Crystal record: HfZrTi2Te8 (P21/m)

HfZrTi2Te8 was derived from ZrTiTe4 (C2/m) by making a 2 + 2 superlattice of Zr and Hf (100) planes ({0001} on the underlying hexagonal axes).

The geometry is from r2SCAN+D3(BJ) (VASP, 450 eV cutoff) under symmetry constraints. Single-point runs followed with the hybrid HSE06+D3(BJ) (VASP). Values from rev-vdW-DF2 (VASP) follow a separate relaxation.

Computing times, on virtual CPUs of a shared Intel Xeon server
Method | k-points | One run
r2SCAN+D3(BJ) (VASP) | 8×5×1 | not given
r2SCAN+D3(BJ) (GPAW) | 8×5×1 | 13 min on 8 CPUs
rev-vdW-DF2 (VASP) | 8×5×1 | not given
OFR2 (VASP) | 8×5×1 | not given
HSE06+D3(BJ) (VASP) | 8×6×1 | not given
One run is the wall time to compute the 24-atom cell from scratch, at fixed geometry with those k-points, plus any analysis of its bands, orbitals and charges, which differs between methods. HSE06+D3(BJ) (VASP) takes its exact exchange from every second k-point along each axis.

HSE06+D3(BJ) tends to make a metal's bands too wide and its moments too large, so a GGA is often nearer to measurement. The density of states is a broadened average over interpolated bands, and can be 20% or more from the value at the Fermi level itself. The k-mesh alone can make changes of about 3% in the density of states, so its trend here is hardly resolved. A review of the runs doubts the density of states from r2SCAN+D3(BJ) (VASP), rev-vdW-DF2 (VASP) and OFR2 (VASP), as the k-mesh, or the interpolation on it, may be too coarse.

Monoclinic, P21/m (No. 11), with a = 6.724 Å, b = 3.884 Å, c = 26.455 Å, β = 90.2°
Ti 2e (0.250, 1/4, 0.8749), 2e (0.250, 1/4, 0.3751)
Hf 2e (0.250, 1/4, 0.1251)
Zr 2e (0.250, 1/4, 0.6249)
Te 2e (0.909, 1/4, 0.0610), 2e (0.094, 3/4, 0.4397), 2e (0.592, 1/4, 0.1893), 2e (0.406, 3/4, 0.3105), 2e (0.424, 3/4, 0.0596), 2e (0.574, 1/4, 0.4414), 2e (0.926, 1/4, 0.3087), 2e (0.077, 3/4, 0.1905)

Property | Method and value
Formation energy (eV/atom) | r2SCAN+D3(BJ) gives −0.914, rev-vdW-DF2 gives −0.778
Volume per atom (Å³) | r2SCAN+D3(BJ) gives 28.79, rev-vdW-DF2 gives 28.15
Density of states within 0.4 eV of E_F (states/eV per atom) | r2SCAN+D3(BJ) gives 0.39, HSE06+D3(BJ) gives 0.25, rev-vdW-DF2 gives 0.46

It has no band gap in r2SCAN+D3(BJ), and the states at the Fermi level are mainly Ti d and Te p. It has none in HSE06+D3(BJ) either.